Trigonal AuPd2InSn2 from first principles

The starting structure is that of Pd3AuSn2 (P-3m1), with 1/3 of the Pd replaced by In in one ordered arrangement.

How was it computed?
Structure relaxed by PBEsol in a DFT program. Relaxed separately: the machine-learned potential PET-MAD-S 1.6.

Computing times, on virtual CPUs of a shared Intel Xeon (Granite Rapids) server
Method | k-points | One run
PBEsol | 10×10×6 | 64 s on 1 CPU
r2SCAN | 10×10×6 | 84 s on 1 CPU
PET-MAD-S 1.6 | n/a | under 1 s on 1 CPU
One run is the wall time to compute the 6-atom cell from scratch, at fixed geometry with those k-points, plus any analysis of its bands, orbitals and charges, which differs between methods.

PBEsol: This metal's shear constants change too much with the k-mesh or smearing to give. The plasma energy is the unscreened one, from the bands' slopes on the Fermi surface, which was sampled on a fine grid of its own, and not on the k-mesh. It is not the plasmon's energy, which is shifted by transitions between bands. Among metals that have been measured, Drude fits to optical data mostly come within 10% of such values for simple and noble metals. They are up to about 40% lower for transition metals and their compounds, and lower still for strongly correlated ones. The mean over directions is a root mean square. Spin-orbit coupling can matter with Au: in tests on metals with 5d elements, it lowered the plasma energy by 5% typically and 17% at most. The product ρλ of resistivity and mean free path follows from the Fermi surface alone, which was sampled on a fine grid of its own, and not on the k-mesh. It assumes one mean free path λ for all electrons, and gives neither ρ nor λ by itself. The smaller it is, the less resistivity a thin film's or wire's surfaces add. As a guide to real films it is rough: among metals that have been measured, fits to resistivity against thickness match it for some, and are larger for most, at times tenfold. The mean over directions is a harmonic one. Spin-orbit coupling can matter with Au: in tests on W and Pt, it raised ρλ by 10 to 25%.

Where are the atoms?
The crystal is trigonal, P-3m1 (No. 164), with a = 4.584 Å, c = 6.387 Å. Its sites are Pd 2d (2/3, 1/3, 0.122); In 1a (0, 0, 0); Sn 2d (1/3, 2/3, 0.314); Au 1b (0, 0, 1/2).

What does the calculation predict?
Property | PBEsol | PET-MAD-S 1.6
Formation energy (eV/atom) | −0.298 | −0.261
Volume per atom (Å³) | 19.37 | 20.01
Drude plasma energy (mean over directions), in eV | 6.74 | n/a
Resistivity times mean free path, ρλ (mean over directions), in 10⁻¹⁶ Ω m² | 10.3 | n/a

It has no band gap in PBEsol.

What is known of its stability?
At 0 K, PBEsol finds an imaginary vibration in a supercell of 108 atoms, which may only come from too few k-points.